Relaxed structures: Ti3Pt

Superlattices of Ti3Pt and Ag3Pt were built with (111) interfaces. Each has n planes of Ti and then n of Ag, and n was varied. Each stands free: its atoms and lattice relaxed, so the two kinds of layer share one in-plane lattice. The two pure crystals are given unstrained, in the same structure.

Ti3Pt (Pm-3m), unstable to distortion according to a learned potential, relaxed in r2SCAN (VASP):
{"group": "Pm-3m", "cell": {"a": 4.011}, "sites": [["Pt", "1a", 0, 0, 0], ["Ti", "3c", 0, 0.5, 0.5]]}

Ti3Ag3Pt2 (R-3m), 1 + 1 superlattice, relaxed in PBEsol (VASP):
{"group": "R-3m", "cell": {"a": 5.619, "c": 13.855}, "sites": [["Ag", "9e", 0, 0.5, 0], ["Pt", "3a", 0, 0, 0], ["Pt", "3b", 0, 0, 0.5], ["Ti", "9d", 0, 0.5, 0.5]]}

Ti3Ag3Pt2 (R-3m), 2 + 2 superlattice, unstable to distortion according to a learned potential, relaxed in r2SCAN (VASP):
{"group": "R-3m", "cell": {"a": 5.698, "c": 28.154}, "sites": [["Ag", "18h", 0.0021, 0.5011, 0.3743], ["Pt", "6c", 0, 0, 0.1302], ["Pt", "6c", 0, 0, 0.3851], ["Ti", "18h", 0.0028, 0.5014, 0.8761]]}

Ti3Ag3Pt2 (R-3m), 2 + 2 superlattice, unstable to distortion according to a learned potential, relaxed in PBEsol (VASP):
{"group": "R-3m", "cell": {"a": 5.635, "c": 27.829}, "sites": [["Ag", "18h", 0.0019, 0.501, 0.8745], ["Pt", "6c", 0, 0, 0.1169], ["Pt", "6c", 0, 0, 0.3699], ["Ti", "18h", 0.001, 0.5005, 0.3762]]}
